La2MgPb (Fm-3m)

This crystal was derived from La2AgSi (Fm-3m) by replacing Si by Pb, then replacing Ag by Mg.

Our DFT code relaxed the cell in r2SCAN, with our DFT code's soft PAW datasets, plane waves to 500 eV, Gaussian smearing of 0.1 eV. A copy was also relaxed with the hybrid HSE06 (our DFT code), PBEsol (our DFT code) and the machine-learned potential PET-MAD-S 1.6.

Computing times, on virtual CPUs of a shared AMD EPYC server
Method | k-points | One run
r2SCAN (our DFT code) | 8×8×8 | 25 s on 1 CPU
PBEsol (our DFT code) | 8×8×8 | 17 s on 1 CPU
revTPSS (VASP) | 8×8×8 | not given
OFR2 (VASP) | 8×8×8 | not given
HSE06 (our DFT code) | 8×8×8 | 34 s on 6 CPUs
PET-MAD-S 1.6 | n/a | 1.2 s on 1 CPU
One run is the wall time to compute the 4-atom cell from scratch, at fixed geometry with those k-points, plus any analysis of its bands, orbitals and charges, which differs between methods.

HSE06 tends to make a metal's bands too wide and its moments too large, so a GGA is often nearer to measurement. The density of states is a broadened average over interpolated bands, and can be 20% or more from the value at the Fermi level itself. The k-mesh alone can make changes of about 3% in the density of states, so its trend here is hardly resolved. A review of the runs doubts the density of states, as the average over energy may be far from the value at the Fermi level itself, and can even change the other way.

Cubic, Fm-3m (No. 225), with a = 7.958 Å
Pb 4b (0, 0, 1/2)
Mg 4a (0, 0, 0)
La 8c (1/4, 1/4, 1/4)

Property | r2SCAN | HSE06 | PBEsol | PET-MAD-S 1.6
Formation energy (eV/atom) | −0.456 | −0.479 | −0.380 | −0.451
Volume per atom (Å³) | 31.50 | 31.26 | 30.05 | 31.82
Bulk modulus (GPa) | n/a | n/a | 48 | n/a
Density of states within 0.4 eV of E_F (states/eV per atom) | 0.81 | 0.63 | 0.90 | n/a
Shear modulus (GPa) | n/a | n/a | 18 | n/a

It has no band gap in r2SCAN, and the states at the Fermi level are mainly La d. It has none in HSE06 either. r2SCAN in the program GPAW has no result, as it didn't converge within the allowed steps.

At 0 K, PBEsol finds no imaginary vibration at the zone centre, though PET-MAD-S 1.6 finds almost no stiffness against one strain.